Orthorhombic NbMnIrNi from first principles

The starting structure is that of IrMn (P4/mmm), with half of the Ir replaced by Ni and half of the Mn replaced by Nb in one ordered arrangement.

Structure relaxed by PBEsol in the program VASP. Relaxed separately: the machine-learned potential MACE-MPA-0.

Computing times, on virtual CPUs of a shared server
Method | k-points | One run
PBEsol (VASP) | 9×9×9 | 4.6 min on 16 CPUs
MACE-MPA-0 | n/a | under 1 s on 1 CPU
One run is the wall time to compute the 8-atom cell from scratch, at fixed geometry with those k-points, plus any analysis of its bands, orbitals and charges, which differs between methods.

The density of states is a broadened average over interpolated bands, and can be 20% or more from the value at the Fermi level itself. The formation energy's elemental references include antiferromagnetic fcc Mn. Bulk NbMnIrNi was computed with one antiparallel order, which can lower its symmetry. At its relaxed geometry under PBEsol, the parallel order ends about 60 meV per magnetic atom higher, and no other order was tried. The k-mesh alone can make changes of about 3% in the density of states, so its trend here is hardly resolved.

The crystal is orthorhombic (Pmm2). Its 8-atom cell in fractional coordinates:
a, b, c = 4.588, 4.588, 6.009 Å; α, β, γ = 74.32°, 74.32°, 106.99°
Mn 0.8721 0.3721 0.2559
Mn 0.3721 0.8721 0.2559
Ni 0.2559 0.2559 0.4882
Ni 0.7559 0.7559 0.4882
Nb 0.6284 0.1284 0.7431
Nb 0.1284 0.6284 0.7431
Ir 0.9936 0.9936 0.0128
Ir 0.4936 0.4936 0.0128

Property | PBEsol | MACE-MPA-0
Formation energy (eV/atom) | −0.224 | −0.257
Volume per atom (Å³) | 13.47 | 14.30
Bulk modulus (GPa) | n/a | 189
Density of states within 0.4 eV of E_F (states/eV per atom) | 0.95 | n/a

It has no band gap in PBEsol, and the states at the Fermi level are mainly Mn d and Ni d.

At 0 K, MACE-MPA-0 finds no imaginary vibration in a supercell of 64 atoms.